Relaxed structures: PtS2

The crystal structure of PtS2 was changed from octahedral (1T) to pyrite or trigonal prismatic (2H). The composition was held, and the atoms and the lattice relaxed within each structure's symmetry.

PtS2 (Pa-3), relaxed in r2SCAN+D3(BJ) (our DFT code):
{"group": "Pa-3", "cell": {"a": 5.838}, "sites": [["Pt", "4a", 0, 0, 0], ["S", "8c", 0.1432, 0.6432, 0.8568]]}

PtS2 (Pa-3), relaxed in rVV10 (our DFT code):
{"group": "Pa-3", "cell": {"a": 5.968}, "sites": [["Pt", "4a", 0, 0, 0], ["S", "8c", 0.1393, 0.6393, 0.8607]]}

PtS2 (Pa-3), relaxed in optB88-vdW (CP2K):
{"group": "Pa-3", "cell": {"a": 5.925}, "sites": [["Pt", "4a", 0, 0, 0], ["S", "8c", 0.1383, 0.6383, 0.8617]]}

PtS2 (P63/mmc), unstable to distortion according to a learned potential, relaxed in r2SCAN+D3(BJ) (our DFT code):
{"group": "P6_3/mmc", "cell": {"a": 3.445, "c": 10.655}, "sites": [["Pt", "2c", "1/3", "2/3", 0.25], ["S", "4f", "1/3", "2/3", 0.618]]}

PtS2 (P63/mmc), unstable to distortion according to a learned potential, relaxed in rVV10 (our DFT code):
{"group": "P6_3/mmc", "cell": {"a": 3.511, "c": 10.81}, "sites": [["Pt", "2c", "1/3", "2/3", 0.25], ["S", "4f", "1/3", "2/3", 0.6166]]}

PtS2 (P63/mmc), unstable to distortion according to a learned potential, relaxed in LDA (Quantum ESPRESSO):
{"group": "P6_3/mmc", "cell": {"a": 3.386, "c": 10.237}, "sites": [["Pt", "2c", "1/3", "2/3", 0.25], ["S", "4f", "1/3", "2/3", 0.6109]]}

PtS2 (P63/mmc), unstable to distortion according to a learned potential, relaxed in optB88-vdW (CP2K):
{"group": "P6_3/mmc", "cell": {"a": 3.472, "c": 10.822}, "sites": [["Pt", "2c", "1/3", "2/3", 0.25], ["S", "4f", "1/3", "2/3", 0.6163]]}
